Relaxed structures: Mg2PtPd

In Mg2PtPd, every Mg atom was replaced by Al, Ca or Sc. Each began in the structure of Mg2PtPd, and the atoms and the lattice relaxed within its symmetry.

Mg2PtPd (P4/mmm), relaxed in LDA (Quantum ESPRESSO):
{"group": "P4/mmm", "cell": {"a": 2.953, "c": 6.81}, "sites": [["Mg", "2g", 0, 0, 0.2502], ["Pd", "1c", 0.5, 0.5, 0], ["Pt", "1d", 0.5, 0.5, 0.5]]}

Mg2PtPd (P4/mmm), relaxed in SCAN (VASP):
{"group": "P4/mmm", "cell": {"a": 2.972, "c": 6.826}, "sites": [["Mg", "2g", 0, 0, 0.2527], ["Pd", "1c", 0.5, 0.5, 0], ["Pt", "1d", 0.5, 0.5, 0.5]]}

Mg2PtPd (P4/mmm), relaxed in TM (VASP):
{"group": "P4/mmm", "cell": {"a": 2.992, "c": 6.862}, "sites": [["Mg", "2g", 0, 0, 0.2511], ["Pd", "1c", 0.5, 0.5, 0], ["Pt", "1d", 0.5, 0.5, 0.5]]}

Mg2PtPd (P4/mmm), relaxed in HSE06 (our DFT code):
{"group": "P4/mmm", "cell": {"a": 3.002, "c": 6.926}, "sites": [["Mg", "2g", 0, 0, 0.2513], ["Pd", "1c", 0.5, 0.5, 0], ["Pt", "1d", 0.5, 0.5, 0.5]]}

Mg2PtPd (P4/mmm), relaxed in HSE12s (our DFT code):
{"group": "P4/mmm", "cell": {"a": 3.0, "c": 6.91}, "sites": [["Mg", "2g", 0, 0, 0.2513], ["Pd", "1c", 0.5, 0.5, 0], ["Pt", "1d", 0.5, 0.5, 0.5]]}

Mg2PtPd (P4/mmm), relaxed in optB88-vdW (SIESTA):
{"group": "P4/mmm", "cell": {"a": 3.055, "c": 6.858}, "sites": [["Mg", "2g", 0, 0, 0.2504], ["Pd", "1c", 0.5, 0.5, 0], ["Pt", "1d", 0.5, 0.5, 0.5]]}

Al2PtPd (P4/mmm), relaxed in LDA (Quantum ESPRESSO):
{"group": "P4/mmm", "cell": {"a": 3.041, "c": 6.001}, "sites": [["Al", "2g", 0, 0, 0.249], ["Pd", "1c", 0.5, 0.5, 0], ["Pt", "1d", 0.5, 0.5, 0.5]]}

Al2PtPd (P4/mmm), relaxed in SCAN (VASP):
{"group": "P4/mmm", "cell": {"a": 3.038, "c": 6.044}, "sites": [["Al", "2g", 0, 0, 0.2521], ["Pd", "1c", 0.5, 0.5, 0], ["Pt", "1d", 0.5, 0.5, 0.5]]}

Al2PtPd (P4/mmm), relaxed in TM (VASP):
{"group": "P4/mmm", "cell": {"a": 3.062, "c": 6.047}, "sites": [["Al", "2g", 0, 0, 0.2498], ["Pd", "1c", 0.5, 0.5, 0], ["Pt", "1d", 0.5, 0.5, 0.5]]}

Al2PtPd (P4/mmm), relaxed in HSE06 (our DFT code):
{"group": "P4/mmm", "cell": {"a": 3.045, "c": 6.173}, "sites": [["Al", "2g", 0, 0, 0.2498], ["Pd", "1c", 0.5, 0.5, 0], ["Pt", "1d", 0.5, 0.5, 0.5]]}

Al2PtPd (P4/mmm), relaxed in HSE12s (our DFT code):
{"group": "P4/mmm", "cell": {"a": 3.04, "c": 6.165}, "sites": [["Al", "2g", 0, 0, 0.2498], ["Pd", "1c", 0.5, 0.5, 0], ["Pt", "1d", 0.5, 0.5, 0.5]]}

Al2PtPd (P4/mmm), relaxed in optB88-vdW (SIESTA):
{"group": "P4/mmm", "cell": {"a": 3.119, "c": 6.145}, "sites": [["Al", "2g", 0, 0, 0.2503], ["Pd", "1c", 0.5, 0.5, 0], ["Pt", "1d", 0.5, 0.5, 0.5]]}

Ca2PtPd (P4/mmm), relaxed in LDA (Quantum ESPRESSO):
{"group": "P4/mmm", "cell": {"a": 3.501, "c": 6.351}, "sites": [["Ca", "2g", 0, 0, 0.2532], ["Pd", "1c", 0.5, 0.5, 0], ["Pt", "1d", 0.5, 0.5, 0.5]]}

Ca2PtPd (P4/mmm), relaxed in SCAN (VASP):
{"group": "P4/mmm", "cell": {"a": 3.582, "c": 6.456}, "sites": [["Ca", "2g", 0, 0, 0.2551], ["Pd", "1c", 0.5, 0.5, 0], ["Pt", "1d", 0.5, 0.5, 0.5]]}

Ca2PtPd (P4/mmm), relaxed in TM (VASP):
{"group": "P4/mmm", "cell": {"a": 3.573, "c": 6.504}, "sites": [["Ca", "2g", 0, 0, 0.2537], ["Pd", "1c", 0.5, 0.5, 0], ["Pt", "1d", 0.5, 0.5, 0.5]]}

Ca2PtPd (P4/mmm), relaxed in HSE06 (our DFT code):
{"group": "P4/mmm", "cell": {"a": 3.63, "c": 6.496}, "sites": [["Ca", "2g", 0, 0, 0.2545], ["Pd", "1c", 0.5, 0.5, 0], ["Pt", "1d", 0.5, 0.5, 0.5]]}

Ca2PtPd (P4/mmm), relaxed in HSE12s (our DFT code):
{"group": "P4/mmm", "cell": {"a": 3.629, "c": 6.523}, "sites": [["Ca", "2g", 0, 0, 0.2548], ["Pd", "1c", 0.5, 0.5, 0], ["Pt", "1d", 0.5, 0.5, 0.5]]}

Ca2PtPd (P4/mmm), relaxed in optB88-vdW (SIESTA) (doubtful: it relaxed to a cell whose proportions differ from the given one's by over 8%):
{"group": "P4/mmm", "cell": {"a": 3.488, "c": 7.018}, "sites": [["Ca", "2g", 0, 0, 0.2546], ["Pd", "1c", 0.5, 0.5, 0], ["Pt", "1d", 0.5, 0.5, 0.5]]}

Sc2PtPd (P4/mmm), relaxed in LDA (Quantum ESPRESSO):
{"group": "P4/mmm", "cell": {"a": 3.269, "c": 6.289}, "sites": [["Pd", "1c", 0.5, 0.5, 0], ["Pt", "1d", 0.5, 0.5, 0.5], ["Sc", "2g", 0, 0, 0.2521]]}

Sc2PtPd (P4/mmm), relaxed in SCAN (VASP):
{"group": "P4/mmm", "cell": {"a": 3.318, "c": 6.343}, "sites": [["Pd", "1c", 0.5, 0.5, 0], ["Pt", "1d", 0.5, 0.5, 0.5], ["Sc", "2g", 0, 0, 0.2538]]}

Sc2PtPd (P4/mmm), relaxed in TM (VASP):
{"group": "P4/mmm", "cell": {"a": 3.329, "c": 6.364}, "sites": [["Pd", "1c", 0.5, 0.5, 0], ["Pt", "1d", 0.5, 0.5, 0.5], ["Sc", "2g", 0, 0, 0.2519]]}

Sc2PtPd (P4/mmm), relaxed in HSE06 (our DFT code):
{"group": "P4/mmm", "cell": {"a": 3.332, "c": 6.446}, "sites": [["Pd", "1c", 0.5, 0.5, 0], ["Pt", "1d", 0.5, 0.5, 0.5], ["Sc", "2g", 0, 0, 0.2543]]}

Sc2PtPd (P4/mmm), relaxed in HSE12s (our DFT code):
{"group": "P4/mmm", "cell": {"a": 3.333, "c": 6.447}, "sites": [["Pd", "1c", 0.5, 0.5, 0], ["Pt", "1d", 0.5, 0.5, 0.5], ["Sc", "2g", 0, 0, 0.2545]]}

Sc2PtPd (P4/mmm), relaxed in optB88-vdW (SIESTA):
{"group": "P4/mmm", "cell": {"a": 3.311, "c": 6.553}, "sites": [["Pd", "1c", 0.5, 0.5, 0], ["Pt", "1d", 0.5, 0.5, 0.5], ["Sc", "2g", 0, 0, 0.253]]}

Al2PtPd (P4/mmm), held on the lattice of Mg2PtPd, relaxed in PBEsol (our DFT code):
{"group": "P4/mmm", "cell": {"a": 2.988, "c": 6.897}, "sites": [["Al", "2g", 0, 0, 0.2517], ["Pd", "1c", 0.5, 0.5, 0], ["Pt", "1d", 0.5, 0.5, 0.5]]}

Al2PtPd (P4/mmm), held on the lattice of Mg2PtPd, relaxed in LDA (Quantum ESPRESSO):
{"group": "P4/mmm", "cell": {"a": 2.952, "c": 6.81}, "sites": [["Al", "2g", 0, 0, 0.2507], ["Pd", "1c", 0.5, 0.5, 0], ["Pt", "1d", 0.5, 0.5, 0.5]]}

Al2PtPd (P4/mmm), held on the lattice of Mg2PtPd, relaxed in SCAN (VASP):
{"group": "P4/mmm", "cell": {"a": 2.972, "c": 6.825}, "sites": [["Al", "2g", 0, 0, 0.2549], ["Pd", "1c", 0.5, 0.5, 0], ["Pt", "1d", 0.5, 0.5, 0.5]]}

Al2PtPd (P4/mmm), held on the lattice of Mg2PtPd, relaxed in TM (VASP):
{"group": "P4/mmm", "cell": {"a": 2.992, "c": 6.862}, "sites": [["Al", "2g", 0, 0, 0.2522], ["Pd", "1c", 0.5, 0.5, 0], ["Pt", "1d", 0.5, 0.5, 0.5]]}

Al2PtPd (P4/mmm), held on the lattice of Mg2PtPd, relaxed in HSE06 (our DFT code):
{"group": "P4/mmm", "cell": {"a": 3.001, "c": 6.928}, "sites": [["Al", "2g", 0, 0, 0.2535], ["Pd", "1c", 0.5, 0.5, 0], ["Pt", "1d", 0.5, 0.5, 0.5]]}

Al2PtPd (P4/mmm), held on the lattice of Mg2PtPd, relaxed in HSE12s (our DFT code):
{"group": "P4/mmm", "cell": {"a": 3.0, "c": 6.911}, "sites": [["Al", "2g", 0, 0, 0.254], ["Pd", "1c", 0.5, 0.5, 0], ["Pt", "1d", 0.5, 0.5, 0.5]]}

Al2PtPd (P4/mmm), held on the lattice of Mg2PtPd, relaxed in optB88-vdW (SIESTA):
{"group": "P4/mmm", "cell": {"a": 3.055, "c": 6.858}, "sites": [["Al", "2g", 0, 0, 0.253], ["Pd", "1c", 0.5, 0.5, 0], ["Pt", "1d", 0.5, 0.5, 0.5]]}
